Relaxed structures: YTaO4

Hydrostatic pressure was applied to YTaO4. The atoms and the lattice relaxed at each pressure.

YTaO4 (P2/c), at 2.5 GPa, relaxed in PBE (VASP):
{"group": "P2/c", "cell": {"a": 5.129, "b": 5.474, "c": 5.318, "beta": 96.55}, "sites": [["O", "4g", 0.2325, 0.0635, 0.5062], ["O", "4g", 0.2499, 0.4173, 0.9012], ["Ta", "2e", 0, 0.1945, 0.75], ["Y", "2f", 0.5, 0.2665, 0.25]]}

YTaO4 (P2/c), at 7.5 GPa, relaxed in PBE (VASP):
{"group": "P2/c", "cell": {"a": 5.093, "b": 5.383, "c": 5.277, "beta": 96.43}, "sites": [["O", "4g", 0.2353, 0.0594, 0.5119], ["O", "4g", 0.2483, 0.4248, 0.9051], ["Ta", "2e", 0, 0.1988, 0.75], ["Y", "2f", 0.5, 0.2639, 0.25]]}
